Relaxed structures: MnNi5Cu6

Hydrostatic pressure was applied to MnNi5Cu6. The atoms and the lattice relaxed at each pressure.

MnNi5Cu6 (Immm), spin-polarized, relaxed in r2SCAN:
{"group": "Immm", "cell": {"a": 3.541, "b": 7.141, "c": 10.634}, "sites": [["Cu", "4h", 0, 0.2413, 0.5], ["Cu", "8l", 0, 0.2542, 0.1686], ["Mn", "2a", 0, 0, 0], ["Ni", "2d", 0, 0.5, 0], ["Ni", "4i", 0, 0, 0.3319], ["Ni", "4j", 0, 0.5, 0.3341]]}

MnNi5Cu6 (Immm), at 3 GPa, spin-polarized, relaxed in r2SCAN:
{"group": "Immm", "cell": {"a": 3.522, "b": 7.103, "c": 10.576}, "sites": [["Cu", "4h", 0, 0.2415, 0.5], ["Cu", "8l", 0, 0.2541, 0.1685], ["Mn", "2a", 0, 0, 0], ["Ni", "2d", 0, 0.5, 0], ["Ni", "4i", 0, 0, 0.3319], ["Ni", "4j", 0, 0.5, 0.3342]]}

MnNi5Cu6 (Immm), at 3 GPa, spin-polarized, relaxed in PBEsol:
{"group": "Immm", "cell": {"a": 3.494, "b": 7.097, "c": 10.485}, "sites": [["Cu", "4h", 0, 0.2426, 0.5], ["Cu", "8l", 0, 0.2536, 0.168], ["Mn", "2a", 0, 0, 0], ["Ni", "2d", 0, 0.5, 0], ["Ni", "4i", 0, 0, 0.3318], ["Ni", "4j", 0, 0.5, 0.3361]]}

MnNi5Cu6 (Immm), at 6 GPa, spin-polarized, relaxed in r2SCAN:
{"group": "Immm", "cell": {"a": 3.504, "b": 7.068, "c": 10.523}, "sites": [["Cu", "4h", 0, 0.2417, 0.5], ["Cu", "8l", 0, 0.254, 0.1685], ["Mn", "2a", 0, 0, 0], ["Ni", "2d", 0, 0.5, 0], ["Ni", "4i", 0, 0, 0.3319], ["Ni", "4j", 0, 0.5, 0.3343]]}

MnNi5Cu6 (Immm), at 6 GPa, spin-polarized, relaxed in PBEsol:
{"group": "Immm", "cell": {"a": 3.476, "b": 7.065, "c": 10.434}, "sites": [["Cu", "4h", 0, 0.2427, 0.5], ["Cu", "8l", 0, 0.2535, 0.168], ["Mn", "2a", 0, 0, 0], ["Ni", "2d", 0, 0.5, 0], ["Ni", "4i", 0, 0, 0.3318], ["Ni", "4j", 0, 0.5, 0.3361]]}

MnNi5Cu6 (Immm), at 9 GPa, spin-polarized, relaxed in r2SCAN:
{"group": "Immm", "cell": {"a": 3.488, "b": 7.036, "c": 10.473}, "sites": [["Cu", "4h", 0, 0.2419, 0.5], ["Cu", "8l", 0, 0.254, 0.1684], ["Mn", "2a", 0, 0, 0], ["Ni", "2d", 0, 0.5, 0], ["Ni", "4i", 0, 0, 0.332], ["Ni", "4j", 0, 0.5, 0.3344]]}

MnNi5Cu6 (Immm), at 9 GPa, spin-polarized, relaxed in PBEsol:
{"group": "Immm", "cell": {"a": 3.46, "b": 7.036, "c": 10.387}, "sites": [["Cu", "4h", 0, 0.2429, 0.5], ["Cu", "8l", 0, 0.2535, 0.168], ["Mn", "2a", 0, 0, 0], ["Ni", "2d", 0, 0.5, 0], ["Ni", "4i", 0, 0, 0.3318], ["Ni", "4j", 0, 0.5, 0.3362]]}
